Relaxed structures: Ca2LaSe3

One point defect at a time was put into Ca2LaSe3: La-on-Ca antisite; Se interstitial; B interstitial. The perfect cell has 24 atoms. Its lattice was held, and the atoms relaxed.

A neutral La-on-Ca antisite in Ca2LaSe3 (P-3m1), 24-atom cell, relaxed in r2SCAN (VASP):
{"group": "P3m1", "cell": {"a": 8.432, "c": 10.495}, "sites": [["Ca", "1c", "2/3", "1/3", 0.6645], ["Ca", "3d", 0.1657, 0.3314, 0.663], ["Ca", "3d", 0.334, 0.167, 0.3379], ["La", "1a", 0, 0, 0.9984], ["La", "1b", "1/3", "2/3", 0.3255], ["La", "3d", 0.0093, 0.5047, 0.0028], ["Se", "1a", 0, 0, 0.5005], ["Se", "1b", "1/3", "2/3", 0.8192], ["Se", "1c", "2/3", "1/3", 0.1737], ["Se", "3d", 0.1607, 0.3214, 0.1759], ["Se", "3d", 0.336, 0.168, 0.8248], ["Se", "3d", 0.5011, 0.0022, 0.5017]]}

A neutral La-on-Ca antisite in Ca2LaSe3 (P-3m1), 24-atom cell, relaxed in PBEsol (GPAW):
{"group": "P3m1", "cell": {"a": 8.33, "c": 10.357}, "sites": [["Ca", "1c", "2/3", "1/3", 0.6645], ["Ca", "3d", 0.1658, 0.3315, 0.6634], ["Ca", "3d", 0.3334, 0.1667, 0.3374], ["La", "1a", 0, 0, 0.998], ["La", "1b", "1/3", "2/3", 0.3289], ["La", "3d", 0.0046, 0.5023, 0.0019], ["Se", "1a", 0, 0, 0.5001], ["Se", "1b", "1/3", "2/3", 0.8218], ["Se", "1c", "2/3", "1/3", 0.1753], ["Se", "3d", 0.1619, 0.3239, 0.1748], ["Se", "3d", 0.3356, 0.1678, 0.8242], ["Se", "3d", 0.5012, 0.0024, 0.502]]}

A neutral Se interstitial in Ca2LaSe3 (P-3m1), 24-atom cell, relaxed in r2SCAN (VASP):
{"group": "P3m1", "cell": {"a": 8.432, "c": 10.495}, "sites": [["Ca", "1a", 0, 0, 0.6478], ["Ca", "1c", "2/3", "1/3", 0.3433], ["Ca", "3d", 0.0021, 0.5011, 0.6576], ["Ca", "3d", 0.1662, 0.3324, 0.3421], ["La", "1b", "1/3", "2/3", 0.9996], ["La", "3d", 0.3411, 0.1705, 0.0033], ["Se", "1a", 0, 0, 0.2006], ["Se", "1a", 0, 0, 0.9028], ["Se", "1b", "1/3", "2/3", 0.4936], ["Se", "1c", "2/3", "1/3", 0.8229], ["Se", "3d", 0.1887, 0.3773, 0.8163], ["Se", "3d", 0.337, 0.1685, 0.5001], ["Se", "3d", 0.5006, 0.0012, 0.1805]]}

A neutral Se interstitial in Ca2LaSe3 (P-3m1), 24-atom cell, relaxed in PBEsol (GPAW):
{"group": "P3m1", "cell": {"a": 8.33, "c": 10.357}, "sites": [["Ca", "1a", 0, 0, 0.6449], ["Ca", "1c", "2/3", "1/3", 0.3428], ["Ca", "3d", 0.0016, 0.5008, 0.6581], ["Ca", "3d", 0.1662, 0.3324, 0.3419], ["La", "1b", "1/3", "2/3", 0.0017], ["La", "3d", 0.3426, 0.1713, 0.0038], ["Se", "1a", 0, 0, 0.1975], ["Se", "1a", 0, 0, 0.9003], ["Se", "1b", "1/3", "2/3", 0.4951], ["Se", "1c", "2/3", "1/3", 0.8219], ["Se", "3d", 0.188, 0.3761, 0.8176], ["Se", "3d", 0.3375, 0.1687, 0.4993], ["Se", "3d", 0.5004, 0.0007, 0.1814]]}

A neutral B interstitial in Ca2LaSe3 (P-3m1), 24-atom cell, relaxed in r2SCAN (VASP):
{"group": "P3m1", "cell": {"a": 8.432, "c": 10.495}, "sites": [["B", "1a", 0, 0, 0.008], ["Ca", "1a", 0, 0, 0.6637], ["Ca", "1c", "2/3", "1/3", 0.3355], ["Ca", "3d", 0.169, 0.3381, 0.3386], ["Ca", "3d", 0.5006, 0.0011, 0.6541], ["La", "1b", "1/3", "2/3", 0.9914], ["La", "3d", 0.3272, 0.1636, 0.9948], ["Se", "1a", 0, 0, 0.2007], ["Se", "1b", "1/3", "2/3", 0.4942], ["Se", "1c", "2/3", "1/3", 0.8121], ["Se", "3d", 0.0038, 0.5019, 0.172], ["Se", "3d", 0.1739, 0.3477, 0.8125], ["Se", "3d", 0.3327, 0.1663, 0.4963]]}

A neutral B interstitial in Ca2LaSe3 (P-3m1), 24-atom cell, relaxed in PBEsol (GPAW):
{"group": "P3m1", "cell": {"a": 8.33, "c": 10.357}, "sites": [["B", "1a", 0, 0, 0.9999], ["Ca", "1a", 0, 0, 0.6662], ["Ca", "1c", "2/3", "1/3", 0.3365], ["Ca", "3d", 0, 0.5, 0.6548], ["Ca", "3d", 0.1686, 0.3373, 0.3381], ["La", "1b", "1/3", "2/3", 0.9926], ["La", "3d", 0.332, 0.166, 0.9947], ["Se", "1a", 0, 0, 0.1948], ["Se", "1b", "1/3", "2/3", 0.4941], ["Se", "1c", "2/3", "1/3", 0.8115], ["Se", "3d", 0.0032, 0.5016, 0.1728], ["Se", "3d", 0.1737, 0.3474, 0.8144], ["Se", "3d", 0.3315, 0.1657, 0.4968]]}
